Relaxed structures: C4N5S3

A uniaxial stress strained C4N5S3 along [010]. Positive strain is tensile. The atoms and the rest of the lattice relaxed, so that the only stress is the imposed one.

C4N5S3 (P-1), relaxed in r2SCAN+D4:
{"group": "P-1", "cell": {"a": 4.151, "b": 8.425, "c": 9.933, "alpha": 69.74, "beta": 88.66, "gamma": 86.64}, "sites": [["C", "2i", 0.1911, 0.785, 0.6689], ["C", "2i", 0.3125, 0.6607, 0.8002], ["C", "2i", 0.4211, 0.1405, 0.154], ["C", "2i", 0.4508, 0.9851, 0.7152], ["N", "2i", 0.0354, 0.4959, 0.3167], ["N", "2i", 0.2285, 0.0765, 0.0821], ["N", "2i", 0.2565, 0.9468, 0.6257], ["N", "2i", 0.4536, 0.8591, 0.3067], ["N", "2i", 0.492, 0.3048, 0.1114], ["S", "2i", 0.0451, 0.3005, 0.4262], ["S", "2i", 0.1762, 0.4623, 0.828], ["S", "2i", 0.2223, 0.8742, 0.1732]]}

C4N5S3 (P-1), -2% uniaxial strain along [010], relaxed in r2SCAN+D3(BJ):
{"group": "P-1", "cell": {"a": 4.191, "b": 8.236, "c": 9.897, "alpha": 70.89, "beta": 88.96, "gamma": 85.21}, "sites": [["C", "2i", 0.1939, 0.7845, 0.668], ["C", "2i", 0.3128, 0.6597, 0.8005], ["C", "2i", 0.4207, 0.1392, 0.1542], ["C", "2i", 0.4539, 0.9869, 0.7139], ["N", "2i", 0.0348, 0.4989, 0.3161], ["N", "2i", 0.2287, 0.0746, 0.0822], ["N", "2i", 0.2609, 0.9475, 0.6239], ["N", "2i", 0.4489, 0.856, 0.3088], ["N", "2i", 0.4933, 0.3048, 0.1107], ["S", "2i", 0.0426, 0.3027, 0.427], ["S", "2i", 0.1739, 0.46, 0.8295], ["S", "2i", 0.2204, 0.8709, 0.1743]]}

C4N5S3 (P-1), -2% uniaxial strain along [010], relaxed in rVV10:
{"group": "P-1", "cell": {"a": 4.209, "b": 8.233, "c": 9.926, "alpha": 70.72, "beta": 89.31, "gamma": 84.5}, "sites": [["C", "2i", 0.1988, 0.785, 0.6666], ["C", "2i", 0.3173, 0.6593, 0.8007], ["C", "2i", 0.4169, 0.1386, 0.1535], ["C", "2i", 0.4576, 0.9887, 0.7128], ["N", "2i", 0.0299, 0.5003, 0.3176], ["N", "2i", 0.2254, 0.0749, 0.08], ["N", "2i", 0.2647, 0.9491, 0.6218], ["N", "2i", 0.4463, 0.8531, 0.3113], ["N", "2i", 0.4897, 0.3054, 0.1092], ["S", "2i", 0.0371, 0.3015, 0.4309], ["S", "2i", 0.1791, 0.4575, 0.8314], ["S", "2i", 0.2163, 0.8677, 0.1741]]}

C4N5S3 (P-1), -2% uniaxial strain along [010], relaxed in r2SCAN+D4:
{"group": "P-1", "cell": {"a": 4.186, "b": 8.257, "c": 9.917, "alpha": 70.71, "beta": 88.98, "gamma": 85.38}, "sites": [["C", "2i", 0.1936, 0.7846, 0.6682], ["C", "2i", 0.3126, 0.6599, 0.8004], ["C", "2i", 0.4209, 0.1394, 0.1543], ["C", "2i", 0.4535, 0.9867, 0.714], ["N", "2i", 0.0353, 0.4985, 0.3159], ["N", "2i", 0.2289, 0.0748, 0.0822], ["N", "2i", 0.2605, 0.9475, 0.6242], ["N", "2i", 0.4493, 0.8563, 0.3086], ["N", "2i", 0.4933, 0.3049, 0.1109], ["S", "2i", 0.0431, 0.3023, 0.4265], ["S", "2i", 0.174, 0.4603, 0.8294], ["S", "2i", 0.2204, 0.8711, 0.1742]]}

C4N5S3 (P-1), -2% uniaxial strain along [010], relaxed in HSE06+D3(BJ):
{"group": "P-1", "cell": {"a": 4.151, "b": 8.247, "c": 10.006, "alpha": 70.54, "beta": 89.63, "gamma": 85.39}, "sites": [["C", "2i", 0.1966, 0.7848, 0.6678], ["C", "2i", 0.3164, 0.6601, 0.7999], ["C", "2i", 0.4188, 0.1389, 0.1544], ["C", "2i", 0.4554, 0.9869, 0.7141], ["N", "2i", 0.0307, 0.4975, 0.3163], ["N", "2i", 0.2284, 0.0735, 0.0829], ["N", "2i", 0.2633, 0.9472, 0.6243], ["N", "2i", 0.4475, 0.8568, 0.3077], ["N", "2i", 0.4899, 0.3044, 0.1116], ["S", "2i", 0.0398, 0.3025, 0.4263], ["S", "2i", 0.1782, 0.4612, 0.8278], ["S", "2i", 0.2198, 0.8712, 0.1742]]}

C4N5S3 (P-1), -1% uniaxial strain along [010], relaxed in r2SCAN+D3(BJ):
{"group": "P-1", "cell": {"a": 4.173, "b": 8.321, "c": 9.896, "alpha": 70.39, "beta": 88.75, "gamma": 85.91}, "sites": [["C", "2i", 0.1921, 0.7848, 0.6684], ["C", "2i", 0.3123, 0.6601, 0.8004], ["C", "2i", 0.421, 0.1397, 0.1541], ["C", "2i", 0.4521, 0.9862, 0.7146], ["N", "2i", 0.0353, 0.4976, 0.3165], ["N", "2i", 0.2286, 0.0754, 0.082], ["N", "2i", 0.2583, 0.9473, 0.6248], ["N", "2i", 0.4515, 0.8573, 0.3077], ["N", "2i", 0.493, 0.3048, 0.1109], ["S", "2i", 0.0442, 0.3018, 0.4268], ["S", "2i", 0.1747, 0.4609, 0.8288], ["S", "2i", 0.2216, 0.8723, 0.1736]]}

C4N5S3 (P-1), -1% uniaxial strain along [010], relaxed in rVV10:
{"group": "P-1", "cell": {"a": 4.19, "b": 8.317, "c": 9.913, "alpha": 70.21, "beta": 89.02, "gamma": 85.29}, "sites": [["C", "2i", 0.1965, 0.7854, 0.6669], ["C", "2i", 0.3165, 0.6597, 0.8005], ["C", "2i", 0.4175, 0.139, 0.1533], ["C", "2i", 0.4553, 0.9882, 0.7136], ["N", "2i", 0.0307, 0.4991, 0.3181], ["N", "2i", 0.2254, 0.0756, 0.0798], ["N", "2i", 0.2616, 0.9492, 0.6227], ["N", "2i", 0.4498, 0.8539, 0.31], ["N", "2i", 0.4894, 0.3054, 0.1096], ["S", "2i", 0.0395, 0.3004, 0.4309], ["S", "2i", 0.1795, 0.4582, 0.8306], ["S", "2i", 0.2182, 0.8688, 0.1732]]}

C4N5S3 (P-1), -1% uniaxial strain along [010], relaxed in r2SCAN+D4:
{"group": "P-1", "cell": {"a": 4.168, "b": 8.343, "c": 9.919, "alpha": 70.2, "beta": 88.78, "gamma": 86.07}, "sites": [["C", "2i", 0.1919, 0.7849, 0.6686], ["C", "2i", 0.3122, 0.6603, 0.8004], ["C", "2i", 0.4212, 0.1399, 0.1541], ["C", "2i", 0.4518, 0.986, 0.7147], ["N", "2i", 0.0358, 0.4972, 0.3162], ["N", "2i", 0.2288, 0.0756, 0.0821], ["N", "2i", 0.258, 0.9473, 0.625], ["N", "2i", 0.4519, 0.8575, 0.3075], ["N", "2i", 0.4929, 0.3048, 0.1111], ["S", "2i", 0.0447, 0.3014, 0.4263], ["S", "2i", 0.1748, 0.4613, 0.8287], ["S", "2i", 0.2217, 0.8725, 0.1736]]}

C4N5S3 (P-1), -1% uniaxial strain along [010], relaxed in HSE06+D3(BJ):
{"group": "P-1", "cell": {"a": 4.136, "b": 8.333, "c": 10.004, "alpha": 70.04, "beta": 89.4, "gamma": 86.11}, "sites": [["C", "2i", 0.1943, 0.7853, 0.6683], ["C", "2i", 0.3152, 0.6607, 0.8], ["C", "2i", 0.4197, 0.1392, 0.1542], ["C", "2i", 0.4533, 0.9864, 0.7148], ["N", "2i", 0.0323, 0.4959, 0.3164], ["N", "2i", 0.2289, 0.0742, 0.0827], ["N", "2i", 0.2603, 0.9471, 0.6251], ["N", "2i", 0.4502, 0.8579, 0.3068], ["N", "2i", 0.4904, 0.3041, 0.1117], ["S", "2i", 0.0422, 0.3013, 0.426], ["S", "2i", 0.1781, 0.4624, 0.8274], ["S", "2i", 0.2212, 0.8725, 0.1736]]}

C4N5S3 (P-1), +1% uniaxial strain along [010], relaxed in r2SCAN+D3(BJ):
{"group": "P-1", "cell": {"a": 4.147, "b": 8.492, "c": 9.909, "alpha": 69.41, "beta": 88.48, "gamma": 87.22}, "sites": [["C", "2i", 0.1898, 0.7853, 0.669], ["C", "2i", 0.3122, 0.661, 0.8002], ["C", "2i", 0.4213, 0.1407, 0.1538], ["C", "2i", 0.4495, 0.9845, 0.7157], ["N", "2i", 0.0352, 0.4948, 0.3174], ["N", "2i", 0.2283, 0.0771, 0.0819], ["N", "2i", 0.2544, 0.9466, 0.6262], ["N", "2i", 0.4556, 0.8602, 0.306], ["N", "2i", 0.4919, 0.3046, 0.1114], ["S", "2i", 0.0462, 0.2999, 0.4265], ["S", "2i", 0.1771, 0.463, 0.8274], ["S", "2i", 0.2233, 0.8756, 0.1728]]}

C4N5S3 (P-1), +1% uniaxial strain along [010], relaxed in rVV10:
{"group": "P-1", "cell": {"a": 4.15, "b": 8.487, "c": 9.948, "alpha": 69.07, "beta": 88.78, "gamma": 86.62}, "sites": [["C", "2i", 0.1942, 0.7858, 0.6677], ["C", "2i", 0.3168, 0.6603, 0.8005], ["C", "2i", 0.4176, 0.1401, 0.153], ["C", "2i", 0.4526, 0.9867, 0.7147], ["N", "2i", 0.0303, 0.4968, 0.3187], ["N", "2i", 0.225, 0.0773, 0.0797], ["N", "2i", 0.2576, 0.9486, 0.6242], ["N", "2i", 0.4541, 0.8565, 0.3084], ["N", "2i", 0.4881, 0.3055, 0.1099], ["S", "2i", 0.0412, 0.2987, 0.4303], ["S", "2i", 0.1829, 0.4597, 0.8293], ["S", "2i", 0.2201, 0.8717, 0.1725]]}

C4N5S3 (P-1), +1% uniaxial strain along [010], relaxed in r2SCAN+D4:
{"group": "P-1", "cell": {"a": 4.142, "b": 8.514, "c": 9.933, "alpha": 69.23, "beta": 88.51, "gamma": 87.37}, "sites": [["C", "2i", 0.1891, 0.7854, 0.6695], ["C", "2i", 0.3114, 0.6613, 0.8004], ["C", "2i", 0.4218, 0.1408, 0.1538], ["C", "2i", 0.4491, 0.9843, 0.7158], ["N", "2i", 0.0371, 0.4942, 0.3165], ["N", "2i", 0.2288, 0.0772, 0.082], ["N", "2i", 0.254, 0.9465, 0.6265], ["N", "2i", 0.4557, 0.8605, 0.306], ["N", "2i", 0.4925, 0.3045, 0.1114], ["S", "2i", 0.0475, 0.2995, 0.4256], ["S", "2i", 0.1758, 0.4637, 0.8278], ["S", "2i", 0.2233, 0.8758, 0.1729]]}

C4N5S3 (P-1), +1% uniaxial strain along [010], relaxed in HSE06+D3(BJ):
{"group": "P-1", "cell": {"a": 4.114, "b": 8.504, "c": 10.012, "alpha": 69.12, "beta": 89.1, "gamma": 87.38}, "sites": [["C", "2i", 0.1919, 0.7858, 0.6689], ["C", "2i", 0.3149, 0.6617, 0.7998], ["C", "2i", 0.4201, 0.1402, 0.1541], ["C", "2i", 0.4509, 0.9846, 0.7157], ["N", "2i", 0.0328, 0.4929, 0.317], ["N", "2i", 0.2288, 0.076, 0.0827], ["N", "2i", 0.2567, 0.9463, 0.6264], ["N", "2i", 0.4537, 0.8611, 0.3054], ["N", "2i", 0.4898, 0.3038, 0.1122], ["S", "2i", 0.0443, 0.2994, 0.4255], ["S", "2i", 0.18, 0.4649, 0.8261], ["S", "2i", 0.2228, 0.876, 0.173]]}

C4N5S3 (P-1), +2% uniaxial strain along [010], relaxed in r2SCAN+D3(BJ):
{"group": "P-1", "cell": {"a": 4.139, "b": 8.577, "c": 9.919, "alpha": 68.95, "beta": 88.41, "gamma": 87.87}, "sites": [["C", "2i", 0.1879, 0.7856, 0.6695], ["C", "2i", 0.3107, 0.6617, 0.8005], ["C", "2i", 0.4223, 0.1411, 0.1535], ["C", "2i", 0.4481, 0.9837, 0.7162], ["N", "2i", 0.0373, 0.4932, 0.3171], ["N", "2i", 0.229, 0.0777, 0.0818], ["N", "2i", 0.2525, 0.9461, 0.6269], ["N", "2i", 0.4568, 0.8618, 0.3056], ["N", "2i", 0.4931, 0.3042, 0.1112], ["S", "2i", 0.0481, 0.2989, 0.426], ["S", "2i", 0.1759, 0.4645, 0.8273], ["S", "2i", 0.2238, 0.8772, 0.1726]]}

C4N5S3 (P-1), +2% uniaxial strain along [010], relaxed in rVV10:
{"group": "P-1", "cell": {"a": 4.135, "b": 8.572, "c": 9.965, "alpha": 68.51, "beta": 88.69, "gamma": 87.3}, "sites": [["C", "2i", 0.1926, 0.7861, 0.6682], ["C", "2i", 0.3157, 0.6608, 0.8008], ["C", "2i", 0.4185, 0.1405, 0.1527], ["C", "2i", 0.4511, 0.986, 0.7152], ["N", "2i", 0.0316, 0.4953, 0.3185], ["N", "2i", 0.2257, 0.078, 0.0795], ["N", "2i", 0.2557, 0.9483, 0.6248], ["N", "2i", 0.4558, 0.8578, 0.3078], ["N", "2i", 0.4889, 0.3054, 0.1097], ["S", "2i", 0.0429, 0.2977, 0.4298], ["S", "2i", 0.1824, 0.4608, 0.8293], ["S", "2i", 0.221, 0.8732, 0.1722]]}

C4N5S3 (P-1), +2% uniaxial strain along [010], relaxed in r2SCAN+D4:
{"group": "P-1", "cell": {"a": 4.134, "b": 8.6, "c": 9.946, "alpha": 68.75, "beta": 88.45, "gamma": 88.0}, "sites": [["C", "2i", 0.1871, 0.7857, 0.67], ["C", "2i", 0.3097, 0.662, 0.8008], ["C", "2i", 0.4229, 0.1412, 0.1535], ["C", "2i", 0.4478, 0.9835, 0.7162], ["N", "2i", 0.0397, 0.4925, 0.3161], ["N", "2i", 0.2295, 0.0778, 0.0819], ["N", "2i", 0.2521, 0.946, 0.6271], ["N", "2i", 0.4567, 0.8621, 0.3056], ["N", "2i", 0.4938, 0.3041, 0.1111], ["S", "2i", 0.0497, 0.2985, 0.425], ["S", "2i", 0.1742, 0.4652, 0.828], ["S", "2i", 0.2236, 0.8774, 0.1729]]}

C4N5S3 (P-1), +2% uniaxial strain along [010], relaxed in HSE06+D3(BJ):
{"group": "P-1", "cell": {"a": 4.107, "b": 8.59, "c": 10.022, "alpha": 68.65, "beta": 89.01, "gamma": 88.04}, "sites": [["C", "2i", 0.1899, 0.7861, 0.6694], ["C", "2i", 0.3131, 0.6625, 0.8001], ["C", "2i", 0.4213, 0.1405, 0.1538], ["C", "2i", 0.4496, 0.9838, 0.7162], ["N", "2i", 0.0356, 0.4911, 0.3165], ["N", "2i", 0.2296, 0.0766, 0.0827], ["N", "2i", 0.2548, 0.9459, 0.6271], ["N", "2i", 0.4549, 0.8626, 0.305], ["N", "2i", 0.4912, 0.3033, 0.112], ["S", "2i", 0.0465, 0.2984, 0.4249], ["S", "2i", 0.1783, 0.4664, 0.8263], ["S", "2i", 0.2233, 0.8776, 0.1729]]}

C4N5S3 (P-1), +2% uniaxial strain along [010], other dimensions held, relaxed in r2SCAN+D3(BJ):
{"group": "P-1", "cell": {"a": 4.156, "b": 8.576, "c": 9.933, "alpha": 69.52, "beta": 88.57, "gamma": 86.46}, "sites": [["C", "2i", 0.1921, 0.7849, 0.6685], ["C", "2i", 0.3143, 0.6617, 0.8], ["C", "2i", 0.4219, 0.1426, 0.1538], ["C", "2i", 0.449, 0.9814, 0.7154], ["N", "2i", 0.031, 0.4914, 0.3183], ["N", "2i", 0.2305, 0.0798, 0.0818], ["N", "2i", 0.2556, 0.9442, 0.6257], ["N", "2i", 0.4575, 0.8652, 0.3066], ["N", "2i", 0.4914, 0.3046, 0.1114], ["S", "2i", 0.0423, 0.2985, 0.4273], ["S", "2i", 0.18, 0.4663, 0.8268], ["S", "2i", 0.2267, 0.8805, 0.1731]]}

C4N5S3 (P-1), +2% uniaxial strain along [010], other dimensions held, relaxed in rVV10:
{"group": "P-1", "cell": {"a": 4.169, "b": 8.571, "c": 9.952, "alpha": 69.26, "beta": 88.83, "gamma": 85.85}, "sites": [["C", "2i", 0.1981, 0.7856, 0.667], ["C", "2i", 0.3217, 0.661, 0.7996], ["C", "2i", 0.4169, 0.142, 0.153], ["C", "2i", 0.452, 0.9837, 0.7148], ["N", "2i", 0.0214, 0.4934, 0.3209], ["N", "2i", 0.226, 0.0801, 0.0794], ["N", "2i", 0.2589, 0.9464, 0.624], ["N", "2i", 0.4576, 0.8613, 0.308], ["N", "2i", 0.4847, 0.3056, 0.1104], ["S", "2i", 0.0348, 0.2971, 0.4318], ["S", "2i", 0.1903, 0.4628, 0.8275], ["S", "2i", 0.2243, 0.8767, 0.1721]]}

C4N5S3 (P-1), +2% uniaxial strain along [010], other dimensions held, relaxed in r2SCAN+D4:
{"group": "P-1", "cell": {"a": 4.153, "b": 8.598, "c": 9.952, "alpha": 69.32, "beta": 88.59, "gamma": 86.65}, "sites": [["C", "2i", 0.1916, 0.7854, 0.6689], ["C", "2i", 0.3142, 0.6622, 0.7999], ["C", "2i", 0.4221, 0.1425, 0.1538], ["C", "2i", 0.4483, 0.9816, 0.7156], ["N", "2i", 0.0314, 0.4906, 0.3179], ["N", "2i", 0.2306, 0.0798, 0.0818], ["N", "2i", 0.2549, 0.9445, 0.6261], ["N", "2i", 0.4583, 0.8651, 0.3062], ["N", "2i", 0.491, 0.3043, 0.1116], ["S", "2i", 0.0432, 0.2977, 0.4267], ["S", "2i", 0.1803, 0.467, 0.8267], ["S", "2i", 0.227, 0.8804, 0.1729]]}

C4N5S3 (P-1), +2% uniaxial strain along [010], other dimensions held, relaxed in HSE06+D3(BJ):
{"group": "P-1", "cell": {"a": 4.126, "b": 8.588, "c": 10.026, "alpha": 69.24, "beta": 89.18, "gamma": 86.68}, "sites": [["C", "2i", 0.1943, 0.7856, 0.6683], ["C", "2i", 0.3173, 0.6626, 0.7994], ["C", "2i", 0.4206, 0.1419, 0.1541], ["C", "2i", 0.4503, 0.9817, 0.7155], ["N", "2i", 0.0278, 0.4894, 0.3182], ["N", "2i", 0.2308, 0.0785, 0.0826], ["N", "2i", 0.2577, 0.9441, 0.6259], ["N", "2i", 0.456, 0.8658, 0.3057], ["N", "2i", 0.4888, 0.3036, 0.1123], ["S", "2i", 0.0404, 0.2979, 0.4265], ["S", "2i", 0.1839, 0.4682, 0.8253], ["S", "2i", 0.2262, 0.8808, 0.1732]]}
